Tetragonal YCrAsS from first principles

This crystal was derived from LaCrAsS (P4/nmm; itself made from LaFeAsO by substitution) by replacing La by Y.

The geometry is from PBEsol (420 eV cutoff) under symmetry constraints. Values from the machine-learned potential PET-OMat-S follow a separate relaxation.

Computing times, on virtual CPUs of a shared Intel Xeon (Granite Rapids) server
Method | k-points | One run
PBEsol | 8×8×4 | 2.2 min on 2 CPUs
HSE03 | 5×5×3 | 4.5 min on 2 CPUs
PET-OMat-S | n/a | under 1 s on 1 CPU
One run is the wall time to compute the 8-atom cell from scratch, at fixed geometry with those k-points, plus any analysis of its bands, orbitals and charges, which differs between methods.

The density of states is a broadened average over interpolated bands, and can be 20% or more from the value at the Fermi level itself. The formation energy's elemental references include the S8 molecule. Bulk YCrAsS was computed with one antiparallel order, which can lower its symmetry. At its relaxed geometry under PBEsol, the parallel order ends about 165 meV per magnetic atom higher, and no other order was tried.

The crystal is tetragonal (P4/nmm). Its primitive cell in JSON:
{"lattice_angstrom": [[4.4405, 0.0, 0.0], [0.0, 4.4405, 0.0], [0.0, 0.0, 8.0331]], "species": ["S", "S", "Cr", "Cr", "As", "As", "Y", "Y"], "fractional": [[0.0, 0.0, 0.0], [0.5, 0.5, 0.0], [0.0, 0.0, 0.5], [0.5, 0.5, 0.5], [0.5, 0.0, 0.6312], [0.0, 0.5, 0.3688], [0.5, 0.0, 0.179], [0.0, 0.5, 0.821]]}

Property | Method and value
Formation energy (eV/atom) | PBEsol gives −0.935, PET-OMat-S gives −0.901
Volume per atom (Å³) | PBEsol gives 19.80, PET-OMat-S gives 20.99
Bulk modulus (GPa) | PET-OMat-S gives 42
Density of states at E_F (states/eV per atom) | PBEsol gives 0.26

It has no band gap in PBEsol, and the states at the Fermi level are mainly Cr d.

At 0 K, PET-OMat-S finds a vibration that is very soft or unstable.